Relaxed structures: SnSi2CGe2

In SnSi2CGe2, every Sn atom was replaced by Zr, Ta or Pb. Each began in the structure of SnSi2CGe2, and the atoms and the lattice relaxed within its symmetry.

SnSi2CGe2 (Imm2), relaxed in r2SCAN (our DFT code):
{"group": "Imm2", "cell": {"a": 3.69, "b": 3.827, "c": 16.329}, "sites": [["C", "2a", 0, 0, 0.7631], ["Ge", "2a", 0, 0, 0.0784], ["Ge", "2a", 0, 0, 0.4055], ["Si", "2b", 0, 0.5, 0.32], ["Si", "2b", 0, 0.5, 0.9947], ["Sn", "2b", 0, 0.5, 0.6883]]}

SnSi2CGe2 (Imm2), relaxed in BEEF-vdW (VASP):
{"group": "Imm2", "cell": {"a": 3.688, "b": 3.886, "c": 16.691}, "sites": [["C", "2b", 0, 0.5, 0.764], ["Ge", "2b", 0, 0.5, 0.077], ["Ge", "2b", 0, 0.5, 0.4048], ["Si", "2a", 0, 0, 0.3201], ["Si", "2a", 0, 0, 0.9942], ["Sn", "2a", 0, 0, 0.6899]]}

SnSi2CGe2 (Imm2), relaxed in HSE06 (our DFT code):
{"group": "Imm2", "cell": {"a": 3.701, "b": 3.821, "c": 16.249}, "sites": [["C", "2b", 0, 0.5, 0.7626], ["Ge", "2b", 0, 0.5, 0.0793], ["Ge", "2b", 0, 0.5, 0.4057], ["Si", "2a", 0, 0, 0.3197], ["Si", "2a", 0, 0, 0.995], ["Sn", "2a", 0, 0, 0.6877]]}

SnSi2CGe2 (Imm2), relaxed in optB88-vdW (CP2K):
{"group": "Imm2", "cell": {"a": 3.694, "b": 3.889, "c": 16.732}, "sites": [["C", "2b", 0, 0.5, 0.7644], ["Ge", "2b", 0, 0.5, 0.0771], ["Ge", "2b", 0, 0.5, 0.405], ["Si", "2a", 0, 0, 0.3203], ["Si", "2a", 0, 0, 0.9941], ["Sn", "2a", 0, 0, 0.6891]]}

ZrSi2CGe2 (Imm2), relaxed in r2SCAN (our DFT code):
{"group": "Imm2", "cell": {"a": 3.234, "b": 3.87, "c": 17.974}, "sites": [["C", "2a", 0, 0, 0.762], ["Ge", "2a", 0, 0, 0.0734], ["Ge", "2a", 0, 0, 0.3982], ["Si", "2b", 0, 0.5, 0.3144], ["Si", "2b", 0, 0.5, 0.9973], ["Zr", "2b", 0, 0.5, 0.7047]]}

ZrSi2CGe2 (Imm2), relaxed in PBEsol (our DFT code):
{"group": "Imm2", "cell": {"a": 3.131, "b": 3.869, "c": 18.275}, "sites": [["C", "2b", 0, 0.5, 0.7602], ["Ge", "2b", 0, 0.5, 0.076], ["Ge", "2b", 0, 0.5, 0.3961], ["Si", "2a", 0, 0, 0.3129], ["Si", "2a", 0, 0, 0.9998], ["Zr", "2a", 0, 0, 0.705]]}

ZrSi2CGe2 (Imm2), relaxed in BEEF-vdW (VASP):
{"group": "Imm2", "cell": {"a": 3.182, "b": 3.922, "c": 18.417}, "sites": [["C", "2b", 0, 0.5, 0.7604], ["Ge", "2b", 0, 0.5, 0.0758], ["Ge", "2b", 0, 0.5, 0.396], ["Si", "2a", 0, 0, 0.3121], ["Si", "2a", 0, 0, 0.9997], ["Zr", "2a", 0, 0, 0.706]]}

ZrSi2CGe2 (Imm2), relaxed in HSE06 (our DFT code):
{"group": "Imm2", "cell": {"a": 3.284, "b": 3.888, "c": 17.604}, "sites": [["C", "2a", 0, 0, 0.7617], ["Ge", "2a", 0, 0, 0.0731], ["Ge", "2a", 0, 0, 0.3988], ["Si", "2b", 0, 0.5, 0.3149], ["Si", "2b", 0, 0.5, 0.9959], ["Zr", "2b", 0, 0.5, 0.7056]]}

TaSi2CGe2 (Imm2), relaxed in r2SCAN (our DFT code):
{"group": "Imm2", "cell": {"a": 3.172, "b": 3.855, "c": 17.383}, "sites": [["C", "2a", 0, 0, 0.7532], ["Ge", "2a", 0, 0, 0.0823], ["Ge", "2a", 0, 0, 0.3975], ["Si", "2b", 0, 0.5, 0.0027], ["Si", "2b", 0, 0.5, 0.3083], ["Ta", "2b", 0, 0.5, 0.7059]]}

TaSi2CGe2 (Imm2), relaxed in BEEF-vdW (VASP):
{"group": "Imm2", "cell": {"a": 3.138, "b": 3.917, "c": 17.703}, "sites": [["C", "2b", 0, 0.5, 0.7523], ["Ge", "2b", 0, 0.5, 0.0835], ["Ge", "2b", 0, 0.5, 0.3953], ["Si", "2a", 0, 0, 0.0038], ["Si", "2a", 0, 0, 0.3076], ["Ta", "2a", 0, 0, 0.7074]]}

TaSi2CGe2 (Imm2), relaxed in HSE06 (our DFT code):
{"group": "Imm2", "cell": {"a": 3.173, "b": 3.863, "c": 17.321}, "sites": [["C", "2a", 0, 0, 0.7527], ["Ge", "2a", 0, 0, 0.0822], ["Ge", "2a", 0, 0, 0.3972], ["Si", "2b", 0, 0.5, 0.0031], ["Si", "2b", 0, 0.5, 0.3076], ["Ta", "2b", 0, 0.5, 0.7072]]}

PbSi2CGe2 (Imm2), unstable to distortion according to a learned potential, relaxed in r2SCAN (our DFT code):
{"group": "Imm2", "cell": {"a": 3.1, "b": 3.785, "c": 22.24}, "sites": [["C", "2a", 0, 0, 0.7845], ["Ge", "2a", 0, 0, 0.0485], ["Ge", "2a", 0, 0, 0.3961], ["Pb", "2b", 0, 0.5, 0.7143], ["Si", "2b", 0, 0.5, 0.3267], ["Si", "2b", 0, 0.5, 0.9799]]}

PbSi2CGe2 (Imm2), unstable to distortion according to a learned potential, relaxed in BEEF-vdW (VASP):
{"group": "Imm2", "cell": {"a": 3.143, "b": 3.835, "c": 22.485}, "sites": [["C", "2a", 0, 0, 0.7851], ["Ge", "2a", 0, 0, 0.0489], ["Ge", "2a", 0, 0, 0.3961], ["Pb", "2b", 0, 0.5, 0.7136], ["Si", "2b", 0, 0.5, 0.3263], ["Si", "2b", 0, 0.5, 0.9799]]}

PbSi2CGe2 (Imm2), unstable to distortion according to a learned potential, relaxed in HSE06 (our DFT code):
{"group": "Imm2", "cell": {"a": 3.053, "b": 3.785, "c": 22.609}, "sites": [["C", "2a", 0, 0, 0.7836], ["Ge", "2a", 0, 0, 0.0484], ["Ge", "2a", 0, 0, 0.3943], ["Pb", "2b", 0, 0.5, 0.7171], ["Si", "2b", 0, 0.5, 0.3263], ["Si", "2b", 0, 0.5, 0.9802]]}

PbSi2CGe2 (Imm2), unstable to distortion according to a learned potential, relaxed in optB88-vdW (CP2K):
{"group": "Imm2", "cell": {"a": 3.151, "b": 3.838, "c": 22.269}, "sites": [["C", "2b", 0, 0.5, 0.7844], ["Ge", "2b", 0, 0.5, 0.0512], ["Ge", "2b", 0, 0.5, 0.3962], ["Pb", "2a", 0, 0, 0.7116], ["Si", "2a", 0, 0, 0.3254], ["Si", "2a", 0, 0, 0.9812]]}

PbSi2CGe2 (Imm2), held on the lattice of SnSi2CGe2, relaxed in r2SCAN (our DFT code):
{"group": "Imm2", "cell": {"a": 3.689, "b": 3.828, "c": 16.329}, "sites": [["C", "2a", 0, 0, 0.7701], ["Ge", "2a", 0, 0, 0.0732], ["Ge", "2a", 0, 0, 0.4046], ["Pb", "2b", 0, 0.5, 0.6887], ["Si", "2b", 0, 0.5, 0.3215], ["Si", "2b", 0, 0.5, 0.992]]}

PbSi2CGe2 (Imm2), held on the lattice of SnSi2CGe2, relaxed in BEEF-vdW (VASP):
{"group": "Imm2", "cell": {"a": 3.688, "b": 3.886, "c": 16.691}, "sites": [["C", "2b", 0, 0.5, 0.7715], ["Ge", "2b", 0, 0.5, 0.0713], ["Ge", "2b", 0, 0.5, 0.4039], ["Pb", "2a", 0, 0, 0.69], ["Si", "2a", 0, 0, 0.322], ["Si", "2a", 0, 0, 0.9913]]}

PbSi2CGe2 (Imm2), held on the lattice of SnSi2CGe2, relaxed in HSE06 (our DFT code):
{"group": "Imm2", "cell": {"a": 3.701, "b": 3.821, "c": 16.248}, "sites": [["C", "2b", 0, 0.5, 0.7691], ["Ge", "2b", 0, 0.5, 0.0742], ["Ge", "2b", 0, 0.5, 0.4046], ["Pb", "2a", 0, 0, 0.6893], ["Si", "2a", 0, 0, 0.3208], ["Si", "2a", 0, 0, 0.9921]]}
